Relaxed structures: Cd5STe4

A uniaxial stress strained Cd5STe4 along [1-100]. Positive strain is tensile. Indices refer to the conventional cell of the ordered crystal (R3m). On the cubic axes of the simpler crystal in which S and Te aren't told apart, [1-100] is of the type <211>. The atoms and the rest of the lattice relaxed, so that the only stress is the imposed one.

Cd5STe4 (R3m), relaxed in HSE06:
{"group": "R3m", "cell": {"a": 4.546, "c": 55.733}, "sites": [["Cd", "3a", 0, 0, 0.195], ["Cd", "3a", 0, 0, 0.3902], ["Cd", "3a", 0, 0, 0.5974], ["Cd", "3a", 0, 0, 0.7926], ["Cd", "3a", 0, 0, 0.9998], ["S", "3a", 0, 0, 0.3444], ["Te", "3a", 0, 0, 0.1442], ["Te", "3a", 0, 0, 0.5466], ["Te", "3a", 0, 0, 0.7418], ["Te", "3a", 0, 0, 0.9488]]}

Cd5STe4 (R3m), -1.6% uniaxial strain along [1-100], relaxed in HSE06:
{"group": "Cm", "cell": {"a": 7.749, "b": 4.579, "c": 18.791, "beta": 97.3}, "sites": [["Cd", "2a", 0.0005, 0, 0.9991], ["Cd", "2a", 0.0948, 0.5, 0.7918], ["Cd", "2a", 0.1933, 0, 0.5846], ["Cd", "2a", 0.2915, 0.5, 0.3775], ["Cd", "2a", 0.3895, 0, 0.1702], ["S", "2a", 0.3459, 0, 0.0336], ["Te", "2a", 0.0473, 0.5, 0.64], ["Te", "2a", 0.1454, 0, 0.4328], ["Te", "2a", 0.2435, 0.5, 0.2257], ["Te", "2a", 0.4488, 0.5, 0.8468]]}

Cd5STe4 (R3m), -1.6% uniaxial strain along [1-100], relaxed in PBEsol:
{"group": "Cm", "cell": {"a": 7.665, "b": 4.531, "c": 18.573, "beta": 97.28}, "sites": [["Cd", "2a", 0.1107, 0.5, 0.8302], ["Cd", "2a", 0.2087, 0, 0.6228], ["Cd", "2a", 0.3065, 0.5, 0.4154], ["Cd", "2a", 0.405, 0, 0.2081], ["Cd", "2a", 0.4997, 0.5, 0.0002], ["S", "2a", 0.1543, 0.5, 0.9671], ["Te", "2a", 0.051, 0, 0.1528], ["Te", "2a", 0.2565, 0, 0.7744], ["Te", "2a", 0.3545, 0.5, 0.5672], ["Te", "2a", 0.4524, 0, 0.3598]]}

Cd5STe4 (R3m), -1.6% uniaxial strain along [1-100], relaxed in r2SCAN:
{"group": "Cm", "cell": {"a": 7.743, "b": 4.577, "c": 18.764, "beta": 97.25}, "sites": [["Cd", "2a", 0.1106, 0.5, 0.8302], ["Cd", "2a", 0.2086, 0, 0.6228], ["Cd", "2a", 0.3066, 0.5, 0.4154], ["Cd", "2a", 0.4052, 0, 0.208], ["Cd", "2a", 0.4996, 0.5, 0.0003], ["S", "2a", 0.1542, 0.5, 0.9668], ["Te", "2a", 0.0511, 0, 0.1528], ["Te", "2a", 0.2565, 0, 0.7746], ["Te", "2a", 0.3545, 0.5, 0.5672], ["Te", "2a", 0.4525, 0, 0.3598]]}

Cd5STe4 (R3m), -0.8% uniaxial strain along [1-100], relaxed in HSE06:
{"group": "Cm", "cell": {"a": 7.812, "b": 4.563, "c": 18.778, "beta": 97.68}, "sites": [["Cd", "2a", 0.1102, 0.5, 0.8296], ["Cd", "2a", 0.208, 0, 0.6224], ["Cd", "2a", 0.3058, 0.5, 0.4152], ["Cd", "2a", 0.4039, 0, 0.2081], ["Cd", "2a", 0.4998, 0.5, 0.0008], ["S", "2a", 0.1549, 0.5, 0.9666], ["Te", "2a", 0.0512, 0, 0.1533], ["Te", "2a", 0.2573, 0, 0.7744], ["Te", "2a", 0.3552, 0.5, 0.5673], ["Te", "2a", 0.4531, 0, 0.3602]]}

Cd5STe4 (R3m), -0.8% uniaxial strain along [1-100], relaxed in PBEsol:
{"group": "Cm", "cell": {"a": 7.727, "b": 4.514, "c": 18.559, "beta": 97.67}, "sites": [["Cd", "2a", 0.1103, 0.5, 0.8301], ["Cd", "2a", 0.2081, 0, 0.6226], ["Cd", "2a", 0.3057, 0.5, 0.4152], ["Cd", "2a", 0.4038, 0, 0.2079], ["Cd", "2a", 0.4998, 0.5, 0.0001], ["S", "2a", 0.155, 0.5, 0.9672], ["Te", "2a", 0.051, 0, 0.1529], ["Te", "2a", 0.2574, 0, 0.7746], ["Te", "2a", 0.3552, 0.5, 0.5673], ["Te", "2a", 0.4529, 0, 0.36]]}

Cd5STe4 (R3m), -0.8% uniaxial strain along [1-100], relaxed in r2SCAN:
{"group": "Cm", "cell": {"a": 7.805, "b": 4.56, "c": 18.751, "beta": 97.66}, "sites": [["Cd", "2a", 0.0002, 0, 0.9998], ["Cd", "2a", 0.0962, 0.5, 0.7922], ["Cd", "2a", 0.1942, 0, 0.5848], ["Cd", "2a", 0.2919, 0.5, 0.3774], ["Cd", "2a", 0.3897, 0, 0.17], ["S", "2a", 0.345, 0, 0.0331], ["Te", "2a", 0.047, 0.5, 0.64], ["Te", "2a", 0.1448, 0, 0.4326], ["Te", "2a", 0.2426, 0.5, 0.2253], ["Te", "2a", 0.4489, 0.5, 0.8471]]}

Cd5STe4 (R3m), +0.8% uniaxial strain along [1-100], relaxed in HSE06:
{"group": "Cm", "cell": {"a": 7.938, "b": 4.531, "c": 18.745, "beta": 98.39}, "sites": [["Cd", "2a", 0.0008, 0, 0.0006], ["Cd", "2a", 0.1095, 0.5, 0.8293], ["Cd", "2a", 0.2068, 0, 0.622], ["Cd", "2a", 0.3042, 0.5, 0.4149], ["Cd", "2a", 0.4014, 0, 0.2077], ["S", "2a", 0.1562, 0.5, 0.9668], ["Te", "2a", 0.0512, 0, 0.1537], ["Te", "2a", 0.259, 0, 0.7748], ["Te", "2a", 0.3564, 0.5, 0.5677], ["Te", "2a", 0.4538, 0, 0.3605]]}

Cd5STe4 (R3m), +0.8% uniaxial strain along [1-100], relaxed in PBEsol:
{"group": "Cm", "cell": {"a": 7.852, "b": 4.481, "c": 18.525, "beta": 98.42}, "sites": [["Cd", "2a", 0.0003, 0, 0.9998], ["Cd", "2a", 0.1096, 0.5, 0.8297], ["Cd", "2a", 0.2069, 0, 0.6223], ["Cd", "2a", 0.3043, 0.5, 0.4149], ["Cd", "2a", 0.4014, 0, 0.2076], ["S", "2a", 0.1565, 0.5, 0.9674], ["Te", "2a", 0.0511, 0, 0.1533], ["Te", "2a", 0.2591, 0, 0.7749], ["Te", "2a", 0.3564, 0.5, 0.5676], ["Te", "2a", 0.4539, 0, 0.3603]]}

Cd5STe4 (R3m), +0.8% uniaxial strain along [1-100], relaxed in r2SCAN:
{"group": "Cm", "cell": {"a": 7.931, "b": 4.527, "c": 18.719, "beta": 98.42}, "sites": [["Cd", "2a", 0.0004, 0, 0], ["Cd", "2a", 0.1096, 0.5, 0.8297], ["Cd", "2a", 0.2069, 0, 0.6223], ["Cd", "2a", 0.3042, 0.5, 0.4149], ["Cd", "2a", 0.4013, 0, 0.2075], ["S", "2a", 0.1564, 0.5, 0.9672], ["Te", "2a", 0.051, 0, 0.1533], ["Te", "2a", 0.2592, 0, 0.7751], ["Te", "2a", 0.3565, 0.5, 0.5677], ["Te", "2a", 0.4538, 0, 0.3603]]}

Cd5STe4 (R3m), +1.6% uniaxial strain along [1-100], relaxed in HSE06:
{"group": "Cm", "cell": {"a": 8.001, "b": 4.516, "c": 18.727, "beta": 98.73}, "sites": [["Cd", "2a", 0.0015, 0, 0.0005], ["Cd", "2a", 0.1091, 0.5, 0.8292], ["Cd", "2a", 0.2062, 0, 0.6219], ["Cd", "2a", 0.3034, 0.5, 0.4147], ["Cd", "2a", 0.4002, 0, 0.2076], ["S", "2a", 0.1568, 0.5, 0.9669], ["Te", "2a", 0.0512, 0, 0.1539], ["Te", "2a", 0.2598, 0, 0.7749], ["Te", "2a", 0.357, 0.5, 0.5678], ["Te", "2a", 0.4541, 0, 0.3606]]}

Cd5STe4 (R3m), +1.6% uniaxial strain along [1-100], relaxed in PBEsol:
{"group": "Cm", "cell": {"a": 7.914, "b": 4.466, "c": 18.506, "beta": 98.78}, "sites": [["Cd", "2a", 0.0006, 0, 0.9997], ["Cd", "2a", 0.1092, 0.5, 0.8296], ["Cd", "2a", 0.2063, 0, 0.6221], ["Cd", "2a", 0.3036, 0.5, 0.4147], ["Cd", "2a", 0.4002, 0, 0.2074], ["S", "2a", 0.1571, 0.5, 0.9676], ["Te", "2a", 0.0511, 0, 0.1535], ["Te", "2a", 0.2598, 0, 0.7751], ["Te", "2a", 0.357, 0.5, 0.5678], ["Te", "2a", 0.4543, 0, 0.3605]]}

Cd5STe4 (R3m), +1.6% uniaxial strain along [1-100], relaxed in r2SCAN:
{"group": "Cm", "cell": {"a": 7.994, "b": 4.511, "c": 18.701, "beta": 98.77}, "sites": [["Cd", "2a", 0.0009, 0, 0.9999], ["Cd", "2a", 0.1093, 0.5, 0.8296], ["Cd", "2a", 0.2064, 0, 0.6221], ["Cd", "2a", 0.3035, 0.5, 0.4147], ["Cd", "2a", 0.4001, 0, 0.2073], ["S", "2a", 0.157, 0.5, 0.9673], ["Te", "2a", 0.051, 0, 0.1534], ["Te", "2a", 0.26, 0, 0.7752], ["Te", "2a", 0.357, 0.5, 0.5679], ["Te", "2a", 0.4542, 0, 0.3605]]}

Cd5STe4 (R3m), +1.6% uniaxial strain along [1-100], other dimensions held, relaxed in HSE06:
{"group": "Cm", "cell": {"a": 8.001, "b": 4.546, "c": 18.768, "beta": 98.17}, "sites": [["Cd", "2a", 0.0994, 0.5, 0.7924], ["Cd", "2a", 0.1965, 0, 0.5853], ["Cd", "2a", 0.2938, 0.5, 0.3782], ["Cd", "2a", 0.3908, 0, 0.1709], ["Cd", "2a", 0.4991, 0.5, 0.9993], ["S", "2a", 0.3438, 0, 0.0334], ["Te", "2a", 0.0457, 0.5, 0.6393], ["Te", "2a", 0.143, 0, 0.4322], ["Te", "2a", 0.2402, 0.5, 0.2251], ["Te", "2a", 0.4485, 0.5, 0.846]]}

Cd5STe4 (R3m), +1.6% uniaxial strain along [1-100], other dimensions held, relaxed in PBEsol:
{"group": "Cm", "cell": {"a": 7.914, "b": 4.497, "c": 18.548, "beta": 98.18}, "sites": [["Cd", "2a", 0.0994, 0.5, 0.7925], ["Cd", "2a", 0.1963, 0, 0.5853], ["Cd", "2a", 0.2937, 0.5, 0.3779], ["Cd", "2a", 0.3907, 0, 0.1706], ["Cd", "2a", 0.4999, 0.5, 0.0001], ["S", "2a", 0.3435, 0, 0.0327], ["Te", "2a", 0.0456, 0.5, 0.6395], ["Te", "2a", 0.1429, 0, 0.4322], ["Te", "2a", 0.2401, 0.5, 0.225], ["Te", "2a", 0.4485, 0.5, 0.8464]]}

Cd5STe4 (R3m), +1.6% uniaxial strain along [1-100], other dimensions held, relaxed in r2SCAN:
{"group": "Cm", "cell": {"a": 7.994, "b": 4.543, "c": 18.742, "beta": 98.17}, "sites": [["Cd", "2a", 0.0995, 0.5, 0.7926], ["Cd", "2a", 0.1964, 0, 0.5853], ["Cd", "2a", 0.2937, 0.5, 0.3779], ["Cd", "2a", 0.3906, 0, 0.1705], ["Cd", "2a", 0.4997, 0.5, 0.9999], ["S", "2a", 0.3436, 0, 0.033], ["Te", "2a", 0.0457, 0.5, 0.6395], ["Te", "2a", 0.1429, 0, 0.4321], ["Te", "2a", 0.2399, 0.5, 0.2248], ["Te", "2a", 0.4486, 0.5, 0.8464]]}
